Relaxed structures: Rh2Pt4In7Sn

In Rh2Pt4In7Sn, every Pt atom was replaced by Ni, Ir or Au. Each began in the structure of Rh2Pt4In7Sn, and the atoms and the lattice relaxed within its symmetry.

Rh2Ni4In7Sn (Pm), relaxed in PBEsol:
{"group": "Pm", "cell": {"a": 7.365, "b": 4.24, "c": 8.701, "beta": 106.35}, "sites": [["In", "1a", 0.2022, 0, 0.613], ["In", "1a", 0.3773, 0, 0.14], ["In", "1a", 0.6152, 0, 0.8532], ["In", "1a", 0.7953, 0, 0.3834], ["In", "1b", 0.1227, 0.5, 0.858], ["In", "1b", 0.7061, 0.5, 0.6142], ["In", "1b", 0.885, 0.5, 0.1464], ["Ni", "1a", 0.1047, 0, 0.2962], ["Ni", "1a", 0.901, 0, 0.702], ["Ni", "1b", 0.4012, 0.5, 0.7052], ["Ni", "1b", 0.5926, 0.5, 0.2979], ["Rh", "1a", 0.9944, 0, 0.9958], ["Rh", "1b", 0.5058, 0.5, 0.0024], ["Sn", "1b", 0.2965, 0.5, 0.3923]]}

Rh2Ni4In7Sn (Pm), relaxed in HSE06:
{"group": "Pm", "cell": {"a": 7.458, "b": 4.308, "c": 8.581, "beta": 106.66}, "sites": [["In", "1a", 0.2058, 0, 0.6229], ["In", "1a", 0.3783, 0, 0.1387], ["In", "1a", 0.6175, 0, 0.8575], ["In", "1a", 0.7931, 0, 0.3753], ["In", "1b", 0.1219, 0.5, 0.8608], ["In", "1b", 0.7093, 0.5, 0.6225], ["In", "1b", 0.8829, 0.5, 0.1435], ["Ni", "1a", 0.108, 0, 0.3037], ["Ni", "1a", 0.8988, 0, 0.6967], ["Ni", "1b", 0.3984, 0.5, 0.6962], ["Ni", "1b", 0.5942, 0.5, 0.3035], ["Rh", "1a", 0.9969, 0, 0.9975], ["Rh", "1b", 0.5029, 0.5, 0.0001], ["Sn", "1b", 0.2919, 0.5, 0.381]]}

Rh2Ir4In7Sn (Pm), relaxed in PBEsol:
{"group": "Pm", "cell": {"a": 7.491, "b": 4.296, "c": 9.158, "beta": 105.91}, "sites": [["In", "1a", 0.199, 0, 0.6088], ["In", "1a", 0.3796, 0, 0.1363], ["In", "1a", 0.6198, 0, 0.8578], ["In", "1a", 0.7991, 0, 0.3931], ["In", "1b", 0.1214, 0.5, 0.8597], ["In", "1b", 0.7042, 0.5, 0.6055], ["In", "1b", 0.8773, 0.5, 0.141], ["Ir", "1a", 0.1044, 0, 0.2955], ["Ir", "1a", 0.9026, 0, 0.7097], ["Ir", "1b", 0.4029, 0.5, 0.7047], ["Ir", "1b", 0.5912, 0.5, 0.2928], ["Rh", "1a", 0.9986, 0, 0.0009], ["Rh", "1b", 0.5006, 0.5, 0.998], ["Sn", "1b", 0.2993, 0.5, 0.3961]]}

Rh2Ir4In7Sn (Pm), relaxed in HSE06:
{"group": "Pm", "cell": {"a": 7.488, "b": 4.3, "c": 9.232, "beta": 105.81}, "sites": [["In", "1a", 0.1995, 0, 0.6093], ["In", "1a", 0.3801, 0, 0.1366], ["In", "1a", 0.6196, 0, 0.858], ["In", "1a", 0.7989, 0, 0.3926], ["In", "1b", 0.1211, 0.5, 0.8593], ["In", "1b", 0.7044, 0.5, 0.606], ["In", "1b", 0.8773, 0.5, 0.1403], ["Ir", "1a", 0.1058, 0, 0.2974], ["Ir", "1a", 0.9018, 0, 0.708], ["Ir", "1b", 0.4022, 0.5, 0.7027], ["Ir", "1b", 0.591, 0.5, 0.2946], ["Rh", "1a", 0.9992, 0, 0.0011], ["Rh", "1b", 0.5004, 0.5, 0.9981], ["Sn", "1b", 0.2988, 0.5, 0.3958]]}

Rh2Au4In7Sn (Pm), relaxed in PBEsol:
{"group": "Pm", "cell": {"a": 7.388, "b": 4.219, "c": 10.046, "beta": 104.07}, "sites": [["Au", "1a", 0.0966, 0, 0.2814], ["Au", "1a", 0.9075, 0, 0.7221], ["Au", "1b", 0.4071, 0.5, 0.7179], ["Au", "1b", 0.5886, 0.5, 0.2786], ["In", "1a", 0.1929, 0, 0.5949], ["In", "1a", 0.3715, 0, 0.1167], ["In", "1a", 0.6287, 0, 0.877], ["In", "1a", 0.802, 0, 0.4039], ["In", "1b", 0.1283, 0.5, 0.8817], ["In", "1b", 0.7007, 0.5, 0.5931], ["In", "1b", 0.8715, 0.5, 0.1232], ["Rh", "1a", 0.9985, 0, 0.002], ["Rh", "1b", 0.5015, 0.5, 0.9974], ["Sn", "1b", 0.3046, 0.5, 0.41]]}

Rh2Au4In7Sn (Pm), relaxed in HSE06:
{"group": "Pm", "cell": {"a": 7.412, "b": 4.237, "c": 10.187, "beta": 103.9}, "sites": [["Au", "1a", 0.0987, 0, 0.2814], ["Au", "1a", 0.9088, 0, 0.7231], ["Au", "1b", 0.407, 0.5, 0.7182], ["Au", "1b", 0.5855, 0.5, 0.2777], ["In", "1a", 0.1917, 0, 0.5934], ["In", "1a", 0.3705, 0, 0.1139], ["In", "1a", 0.6294, 0, 0.8782], ["In", "1a", 0.8009, 0, 0.4015], ["In", "1b", 0.1291, 0.5, 0.8847], ["In", "1b", 0.7015, 0.5, 0.5925], ["In", "1b", 0.8716, 0.5, 0.123], ["Rh", "1a", 0.9977, 0, 0.0026], ["Rh", "1b", 0.5025, 0.5, 0.9971], ["Sn", "1b", 0.3052, 0.5, 0.4127]]}

Rh2Ni4In7Sn (Pm), held on the lattice of Rh2Pt4In7Sn, relaxed in r2SCAN:
{"group": "Pm", "cell": {"a": 7.211, "b": 4.185, "c": 9.958, "beta": 103.96}, "sites": [["In", "1a", 0.1836, 0, 0.5961], ["In", "1a", 0.3697, 0, 0.1262], ["In", "1a", 0.6053, 0, 0.8482], ["In", "1a", 0.7846, 0, 0.3797], ["In", "1b", 0.1309, 0.5, 0.8703], ["In", "1b", 0.7193, 0.5, 0.6111], ["In", "1b", 0.8927, 0.5, 0.1517], ["Ni", "1a", 0.1112, 0, 0.2908], ["Ni", "1a", 0.9155, 0, 0.7346], ["Ni", "1b", 0.4, 0.5, 0.7092], ["Ni", "1b", 0.5754, 0.5, 0.2707], ["Rh", "1a", 0.985, 0, 0.0017], ["Rh", "1b", 0.515, 0.5, 0.998], ["Sn", "1b", 0.3116, 0.5, 0.4115]]}

Rh2Ni4In7Sn (Pm), held on the lattice of Rh2Pt4In7Sn, relaxed in PBEsol:
{"group": "Pm", "cell": {"a": 7.182, "b": 4.167, "c": 9.886, "beta": 104.0}, "sites": [["In", "1a", 0.185, 0, 0.5971], ["In", "1a", 0.3706, 0, 0.1268], ["In", "1a", 0.6064, 0, 0.8484], ["In", "1a", 0.7848, 0, 0.3814], ["In", "1b", 0.1302, 0.5, 0.8703], ["In", "1b", 0.7188, 0.5, 0.6116], ["In", "1b", 0.8916, 0.5, 0.1516], ["Ni", "1a", 0.1094, 0, 0.2889], ["Ni", "1a", 0.9158, 0, 0.7348], ["Ni", "1b", 0.4003, 0.5, 0.7108], ["Ni", "1b", 0.5763, 0.5, 0.2698], ["Rh", "1a", 0.9851, 0, 0.0022], ["Rh", "1b", 0.5149, 0.5, 0.9976], ["Sn", "1b", 0.3107, 0.5, 0.4088]]}

Rh2Ni4In7Sn (Pm), held on the lattice of Rh2Pt4In7Sn, relaxed in HSE06:
{"group": "Pm", "cell": {"a": 7.078, "b": 4.175, "c": 10.114, "beta": 103.62}, "sites": [["In", "1a", 0.1727, 0, 0.5911], ["In", "1a", 0.3653, 0, 0.1194], ["In", "1a", 0.5952, 0, 0.8447], ["In", "1a", 0.7746, 0, 0.3682], ["In", "1b", 0.135, 0.5, 0.8773], ["In", "1b", 0.7309, 0.5, 0.6195], ["In", "1b", 0.9038, 0.5, 0.1556], ["Ni", "1a", 0.1201, 0, 0.2977], ["Ni", "1a", 0.9204, 0, 0.7402], ["Ni", "1b", 0.3939, 0.5, 0.7015], ["Ni", "1b", 0.567, 0.5, 0.2663], ["Rh", "1a", 0.9752, 0, 0.0029], ["Rh", "1b", 0.5253, 0.5, 0.9978], ["Sn", "1b", 0.3205, 0.5, 0.418]]}
